Relaxed structures: MgTaRh2

In MgTaRh2, every Ta atom was replaced by V or Mn. Each began in the structure of MgTaRh2, and the atoms and the lattice relaxed within its symmetry.

MgTaRh2 (Fm-3m), relaxed in r2SCAN (VASP):
{"group": "Fm-3m", "cell": {"a": 6.25}, "sites": [["Mg", "4a", 0, 0, 0], ["Rh", "8c", 0.25, 0.25, 0.25], ["Ta", "4b", 0, 0, 0.5]]}

MgTaRh2 (Fm-3m), relaxed in r2SCAN-L (VASP):
{"group": "Fm-3m", "cell": {"a": 6.273}, "sites": [["Mg", "4a", 0, 0, 0], ["Rh", "8c", 0.25, 0.25, 0.25], ["Ta", "4b", 0, 0, 0.5]]}

MgTaRh2 (Fm-3m), relaxed in LAK (VASP):
{"group": "Fm-3m", "cell": {"a": 6.321}, "sites": [["Mg", "4a", 0, 0, 0], ["Rh", "8c", 0.25, 0.25, 0.25], ["Ta", "4b", 0, 0, 0.5]]}

MgTaRh2 (Fm-3m), relaxed in BLYP (SIESTA):
{"group": "Fm-3m", "cell": {"a": 6.376}, "sites": [["Mg", "4a", 0, 0, 0], ["Rh", "8c", 0.25, 0.25, 0.25], ["Ta", "4b", 0, 0, 0.5]]}

MgVRh2 (Fm-3m), spin-polarized, relaxed in r2SCAN (VASP):
{"group": "Fm-3m", "cell": {"a": 6.072}, "sites": [["Mg", "4a", 0, 0, 0], ["Rh", "8c", 0.25, 0.25, 0.25], ["V", "4b", 0, 0, 0.5]]}

MgVRh2 (Fm-3m), spin-polarized, relaxed in PBEsol (VASP):
{"group": "Fm-3m", "cell": {"a": 6.041}, "sites": [["Mg", "4a", 0, 0, 0], ["Rh", "8c", 0.25, 0.25, 0.25], ["V", "4b", 0, 0, 0.5]]}

MgVRh2 (Fm-3m), spin-polarized, relaxed in r2SCAN-L (VASP):
{"group": "Fm-3m", "cell": {"a": 6.105}, "sites": [["Mg", "4a", 0, 0, 0], ["Rh", "8c", 0.25, 0.25, 0.25], ["V", "4b", 0, 0, 0.5]]}

MgVRh2 (Fm-3m), spin-polarized, relaxed in LAK (VASP):
{"group": "Fm-3m", "cell": {"a": 6.152}, "sites": [["Mg", "4a", 0, 0, 0], ["Rh", "8c", 0.25, 0.25, 0.25], ["V", "4b", 0, 0, 0.5]]}

MgVRh2 (Fm-3m), spin-polarized, relaxed in BLYP (SIESTA):
{"group": "Fm-3m", "cell": {"a": 6.208}, "sites": [["Mg", "4a", 0, 0, 0], ["Rh", "8c", 0.25, 0.25, 0.25], ["V", "4b", 0, 0, 0.5]]}

MgMnRh2 (Fm-3m), spin-polarized, not the ground state, relaxed in r2SCAN (VASP):
{"group": "Fm-3m", "cell": {"a": 6.114}, "sites": [["Mg", "4a", 0, 0, 0], ["Mn", "4b", 0, 0, 0.5], ["Rh", "8c", 0.25, 0.25, 0.25]]}

MgMnRh2 (Fm-3m), spin-polarized, not the ground state, relaxed in PBEsol (VASP):
{"group": "Fm-3m", "cell": {"a": 6.039}, "sites": [["Mg", "4a", 0, 0, 0], ["Mn", "4b", 0, 0, 0.5], ["Rh", "8c", 0.25, 0.25, 0.25]]}

MgMnRh2 (Fm-3m), spin-polarized, not the ground state, relaxed in r2SCAN-L (VASP):
{"group": "Fm-3m", "cell": {"a": 6.127}, "sites": [["Mg", "4a", 0, 0, 0], ["Mn", "4b", 0, 0, 0.5], ["Rh", "8c", 0.25, 0.25, 0.25]]}

MgMnRh2 (Fm-3m), spin-polarized, not the ground state, relaxed in LAK (VASP):
{"group": "Fm-3m", "cell": {"a": 6.219}, "sites": [["Mg", "4a", 0, 0, 0], ["Mn", "4b", 0, 0, 0.5], ["Rh", "8c", 0.25, 0.25, 0.25]]}

MgMnRh2 (Fm-3m), spin-polarized, not the ground state, relaxed in BLYP (SIESTA):
{"group": "Fm-3m", "cell": {"a": 6.238}, "sites": [["Mg", "4a", 0, 0, 0], ["Mn", "4b", 0, 0, 0.5], ["Rh", "8c", 0.25, 0.25, 0.25]]}

MgMnRh2 (Fm-3m), held on the lattice of MgTaRh2, spin-polarized, relaxed in r2SCAN (VASP):
{"group": "Fm-3m", "cell": {"a": 6.251}, "sites": [["Mg", "4a", 0, 0, 0], ["Mn", "4b", 0, 0, 0.5], ["Rh", "8c", 0.25, 0.25, 0.25]]}

MgMnRh2 (Fm-3m), held on the lattice of MgTaRh2, spin-polarized, relaxed in PBEsol (VASP):
{"group": "Fm-3m", "cell": {"a": 6.221}, "sites": [["Mg", "4a", 0, 0, 0], ["Mn", "4b", 0, 0, 0.5], ["Rh", "8c", 0.25, 0.25, 0.25]]}

MgMnRh2 (Fm-3m), held on the lattice of MgTaRh2, spin-polarized, relaxed in LAK (VASP):
{"group": "Fm-3m", "cell": {"a": 6.321}, "sites": [["Mg", "4a", 0, 0, 0], ["Mn", "4b", 0, 0, 0.5], ["Rh", "8c", 0.25, 0.25, 0.25]]}

MgMnRh2 (Fm-3m), held on the lattice of MgTaRh2, spin-polarized, relaxed in BLYP (SIESTA):
{"group": "Fm-3m", "cell": {"a": 6.376}, "sites": [["Mg", "4a", 0, 0, 0], ["Mn", "4b", 0, 0, 0.5], ["Rh", "8c", 0.25, 0.25, 0.25]]}
